Relaxed structures: Y3Rh

Films of Y3Rh with (100) faces were cut to different thicknesses. Each has the bulk's composition, and bare surfaces. The in-plane lattice was held at the bulk's, and all atoms relaxed.

Y3Rh (Pnma), relaxed in r2SCAN (VASP):
{"group": "Pnma", "cell": {"a": 7.177, "b": 9.514, "c": 6.391}, "sites": [["Rh", "4c", 0.115, 0.75, 0.4527], ["Y", "4c", 0.0383, 0.25, 0.1372], ["Y", "8d", 0.1751, 0.0658, 0.6773]]}

Y3Rh (Pnma), relaxed in PBEsol (GPAW):
{"group": "Pnma", "cell": {"a": 7.097, "b": 9.362, "c": 6.242}, "sites": [["Rh", "4c", 0.117, 0.75, 0.4454], ["Y", "4c", 0.0352, 0.25, 0.1361], ["Y", "8d", 0.1772, 0.0635, 0.6717]]}

The (100) surface of Y3Rh (Pnma), 3.5 Å film, relaxed in r2SCAN (VASP):
8
Lattice="9.5151 0 0 0 6.3909 0 0 0 16.0396" pbc="T T F"
Y 7.136 5.342 6.391
Y 5.185 2.138 7.317
Y 9.088 2.138 7.317
Rh 2.379 3.639 7.67
Rh 7.136 0.443 8.369
Y 0.427 5.334 8.722
Y 4.33 5.334 8.722
Y 2.379 2.146 9.648

The (100) surface of Y3Rh (Pnma), 3.5 Å film, relaxed in PBEsol (GPAW):
8
Lattice="9.362 0 0 0 6.2421 0 0 0 16.0396" pbc="T T F"
Y 7.022 5.213 6.425
Y 5.076 2.08 7.298
Y 8.967 2.08 7.298
Rh 2.341 3.574 7.626
Rh 7.022 0.453 8.413
Y 0.395 5.201 8.742
Y 4.286 5.201 8.742
Y 2.341 2.092 9.615

The (100) surface of Y3Rh (Pnma), 7.1 Å film, relaxed in r2SCAN (VASP):
16
Lattice="9.5151 0 0 0 6.3909 0 0 0 19.5844" pbc="T T F"
Y 7.136 5.308 6.652
Y 5.177 2.162 7.437
Y 9.096 2.162 7.437
Rh 2.379 3.421 7.387
Rh 7.136 0.496 8.706
Y 0.695 5.195 8.652
Y 4.062 5.195 8.652
Y 2.379 2.277 9.783
Y 7.136 4.113 9.802
Y 5.453 1.196 10.932
Y 8.82 1.196 10.932
Rh 2.379 5.895 10.878
Y 0.419 4.229 12.148
Y 4.338 4.229 12.148
Rh 7.136 2.97 12.198
Y 2.379 1.083 12.933

The (100) surface of Y3Rh (Pnma), 7.1 Å film, relaxed in PBEsol (GPAW):
16
Lattice="9.362 0 0 0 6.2421 0 0 0 19.5844" pbc="T T F"
Y 7.022 5.179 6.671
Rh 2.341 3.343 7.408
Y 5.061 2.112 7.457
Y 8.982 2.112 7.457
Y 0.668 5.126 8.646
Y 4.013 5.126 8.646
Rh 7.022 0.524 8.715
Y 2.341 2.254 9.8
Y 7.022 3.988 9.784
Y 5.349 1.116 10.938
Y 8.694 1.116 10.938
Rh 2.341 5.718 10.869
Y 0.38 4.13 12.127
Y 4.301 4.13 12.127
Rh 7.022 2.9 12.176
Y 2.341 1.063 12.914

The (100) surface of Y3Rh (Pnma), 10.6 Å film, relaxed in r2SCAN (VASP):
24
Lattice="9.5151 0 0 0 6.3909 0 0 0 23.1292" pbc="T T F"
Y 7.136 5.306 6.672
Rh 2.379 3.495 7.271
Y 5.228 2.174 7.463
Y 9.045 2.174 7.463
Y 0.699 5.224 8.59
Y 4.059 5.224 8.59
Rh 7.136 0.474 8.752
Y 2.379 2.287 9.596
Y 7.136 4.118 9.912
Rh 2.379 6.077 10.7
Y 5.38 1.134 10.957
Y 8.893 1.134 10.957
Y 0.622 4.329 12.172
Y 4.135 4.329 12.172
Rh 7.136 2.881 12.429
Y 2.379 0.923 13.217
Y 7.136 5.482 13.533
Rh 2.379 3.669 14.377
Y 5.456 2.028 14.539
Y 8.816 2.028 14.539
Y 0.47 5.37 15.666
Y 4.287 5.37 15.666
Rh 7.136 0.3 15.858
Y 2.379 2.11 16.457

The (100) surface of Y3Rh (Pnma), 10.6 Å film, relaxed in PBEsol (GPAW):
24
Lattice="9.362 0 0 0 6.2421 0 0 0 23.1292" pbc="T T F"
Y 7.022 5.184 6.712
Rh 2.341 3.405 7.309
Y 5.122 2.128 7.501
Y 8.921 2.128 7.501
Y 0.669 5.139 8.594
Y 4.012 5.139 8.594
Rh 7.022 0.498 8.795
Y 2.341 2.258 9.648
Y 7.022 3.992 9.914
Rh 2.341 5.894 10.707
Y 5.27 1.077 10.981
Y 8.773 1.077 10.981
Y 0.589 4.198 12.149
Y 4.092 4.198 12.149
Rh 7.022 2.773 12.422
Y 2.341 0.871 13.215
Y 7.022 5.379 13.481
Rh 2.341 3.619 14.334
Y 5.35 2.018 14.536
Y 8.693 2.018 14.536
Y 0.441 5.249 15.628
Y 4.24 5.249 15.628
Rh 7.022 0.283 15.82
Y 2.341 2.063 16.418
